Relaxed structures: Ta4RuFe3

In Ta4RuFe3, every Ru atom was replaced by Co, Rh or Os. Each began in the structure of Ta4RuFe3, and the atoms and the lattice relaxed within its symmetry.

Ta4RuFe3 (P4/mmm), spin-polarized, relaxed in PBEsol:
{"group": "P4/mmm", "cell": {"a": 4.326, "c": 6.136}, "sites": [["Fe", "1a", 0, 0, 0], ["Fe", "1b", 0, 0, 0.5], ["Fe", "1c", 0.5, 0.5, 0], ["Ru", "1d", 0.5, 0.5, 0.5], ["Ta", "4i", 0, 0.5, 0.2444]]}

Ta4RuFe3 (P4/mmm), spin-polarized, relaxed in r2SCAN+rVV10:
{"group": "P4/mmm", "cell": {"a": 4.357, "c": 6.175}, "sites": [["Fe", "1a", 0, 0, 0], ["Fe", "1b", 0, 0, 0.5], ["Fe", "1c", 0.5, 0.5, 0], ["Ru", "1d", 0.5, 0.5, 0.5], ["Ta", "4i", 0, 0.5, 0.2452]]}

Ta4RuFe3 (P4/mmm), spin-polarized, relaxed in HSE06:
{"group": "P4/mmm", "cell": {"a": 4.403, "c": 6.237}, "sites": [["Fe", "1a", 0, 0, 0], ["Fe", "1b", 0, 0, 0.5], ["Fe", "1c", 0.5, 0.5, 0], ["Ru", "1d", 0.5, 0.5, 0.5], ["Ta", "4i", 0, 0.5, 0.2468]]}

Ta4CoFe3 (P4/mmm), spin-polarized, relaxed in PBEsol:
{"group": "P4/mmm", "cell": {"a": 4.287, "c": 6.057}, "sites": [["Co", "1d", 0.5, 0.5, 0.5], ["Fe", "1a", 0, 0, 0], ["Fe", "1b", 0, 0, 0.5], ["Fe", "1c", 0.5, 0.5, 0], ["Ta", "4i", 0, 0.5, 0.2487]]}

Ta4CoFe3 (P4/mmm), spin-polarized, relaxed in r2SCAN+rVV10:
{"group": "P4/mmm", "cell": {"a": 4.317, "c": 6.11}, "sites": [["Co", "1d", 0.5, 0.5, 0.5], ["Fe", "1a", 0, 0, 0], ["Fe", "1b", 0, 0, 0.5], ["Fe", "1c", 0.5, 0.5, 0], ["Ta", "4i", 0, 0.5, 0.2488]]}

Ta4CoFe3 (P4/mmm), spin-polarized, relaxed in HSE06:
{"group": "P4/mmm", "cell": {"a": 4.376, "c": 6.19}, "sites": [["Co", "1d", 0.5, 0.5, 0.5], ["Fe", "1a", 0, 0, 0], ["Fe", "1b", 0, 0, 0.5], ["Fe", "1c", 0.5, 0.5, 0], ["Ta", "4i", 0, 0.5, 0.2485]]}

Ta4RhFe3 (P4/mmm), spin-polarized, relaxed in r2SCAN+rVV10:
{"group": "P4/mmm", "cell": {"a": 4.36, "c": 6.195}, "sites": [["Fe", "1a", 0, 0, 0], ["Fe", "1b", 0, 0, 0.5], ["Fe", "1c", 0.5, 0.5, 0], ["Rh", "1d", 0.5, 0.5, 0.5], ["Ta", "4i", 0, 0.5, 0.2429]]}

Ta4RhFe3 (P4/mmm), spin-polarized, relaxed in HSE06:
{"group": "P4/mmm", "cell": {"a": 4.411, "c": 6.241}, "sites": [["Fe", "1a", 0, 0, 0], ["Fe", "1b", 0, 0, 0.5], ["Fe", "1c", 0.5, 0.5, 0], ["Rh", "1d", 0.5, 0.5, 0.5], ["Ta", "4i", 0, 0.5, 0.2445]]}

Ta4OsFe3 (P4/mmm), spin-polarized, relaxed in PBEsol:
{"group": "P4/mmm", "cell": {"a": 4.341, "c": 6.146}, "sites": [["Fe", "1a", 0, 0, 0], ["Fe", "1b", 0, 0, 0.5], ["Fe", "1c", 0.5, 0.5, 0], ["Os", "1d", 0.5, 0.5, 0.5], ["Ta", "4i", 0, 0.5, 0.2441]]}

Ta4OsFe3 (P4/mmm), spin-polarized, relaxed in r2SCAN+rVV10:
{"group": "P4/mmm", "cell": {"a": 4.369, "c": 6.181}, "sites": [["Fe", "1a", 0, 0, 0], ["Fe", "1b", 0, 0, 0.5], ["Fe", "1c", 0.5, 0.5, 0], ["Os", "1d", 0.5, 0.5, 0.5], ["Ta", "4i", 0, 0.5, 0.2449]]}

Ta4OsFe3 (P4/mmm), spin-polarized, relaxed in HSE06 (doubtful):
{"group": "P4/mmm", "cell": {"a": 4.418, "c": 6.269}, "sites": [["Fe", "1a", 0, 0, 0], ["Fe", "1b", 0, 0, 0.5], ["Fe", "1c", 0.5, 0.5, 0], ["Os", "1d", 0.5, 0.5, 0.5], ["Ta", "4i", 0, 0.5, 0.2479]]}
